Computed properties of W2CoNiAl4 (P4/mmm)

This crystal was built from Ru2CoNiAl4 (P4/mmm; itself made from RuNiAl2 by substitution) by rearranging the Co and Ru atoms into a pattern of space group P4/mmm, then replacing Ru by W.

Method
VASP relaxed the cell in r2SCAN, with PBE PAW potentials (Al, Co, Ni, W_sv), a 450 eV cutoff, Gaussian smearing of 0.1 eV. A copy was also relaxed with PBEsol (VASP) and the machine-learned potential MACE-MPA-0.

Computing times, on virtual CPUs of a shared Intel Xeon server
Method | k-points | One run
r2SCAN (VASP) | 9×9×7 | not given
PBEsol (VASP) | 9×9×7 | not given
r2SCAN (GPAW) | 9×9×7 | 3.3 min on 8 CPUs
HSE06 (VASP) | 8×8×6 | not given
MACE-MPA-0 | n/a | under 1 s on 1 CPU
One run is the wall time to compute the 8-atom cell from scratch, at fixed geometry with those k-points, plus any analysis of its bands, orbitals and charges, which differs between methods. HSE06 (VASP) takes its exact exchange from every second k-point along each axis.

The cell's proportions changed by 38% as it relaxed. The properties listed below are for a state with no moment on Co or Ni. Optical values are for the mean permittivity over polarisations, from direct transitions, broadened by 0.1 eV or more, and lack excitons, local fields and phonons. They have a k-mesh of their own (18×18×14), which can leave them a few per cent off. Free electrons have Gaussian fillings of 0.2 eV here, and an assumed damping of 0.1 eV. In tests on known metals, the reflectance of orange or red light was typically 5 points off, but up to 30 in coloured ones such as copper and gold. In tests on known crystals, the index and extinction at 193 nm were typically 0.1 off, and at times 0.6.

Structure
data_W2CoNiAl4
_symmetry_space_group_name_H-M 'P4/mmm'
_symmetry_Int_Tables_number 123
_cell_length_a 3.83
_cell_length_b 3.83
_cell_length_c 7.3
_cell_angle_alpha 90
_cell_angle_beta 90
_cell_angle_gamma 90
loop_
_atom_site_label
_atom_site_fract_x
_atom_site_fract_y
_atom_site_fract_z
Al1 0 0.5 0.287
W1 0 0 0
Ni1 0.5 0.5 0.5
Co1 0 0 0.5
W2 0.5 0.5 0

Stability
At 0 K, MACE-MPA-0 finds it unstable, with imaginary vibration in a supercell of 32 atoms (down to 58i cm⁻¹).

Properties
Property | r2SCAN | PBEsol | MACE-MPA-0
Formation energy (eV/atom) | −0.271 | −0.273 | −0.295
Volume per atom (Å³) | 13.39 | 13.33 | 13.35
Reflectance at 589 nm (%) | 64.0 | 64.0 | n/a
Refractive index at 589 nm | 3.44 | 3.28 | n/a
Extinction coefficient at 193 nm | 2.03 | 2.21 | n/a
Bulk modulus (GPa) | n/a | n/a | 193

It has no band gap in r2SCAN, and the states at the Fermi level are mainly W d and Co d. It has none in HSE06 either.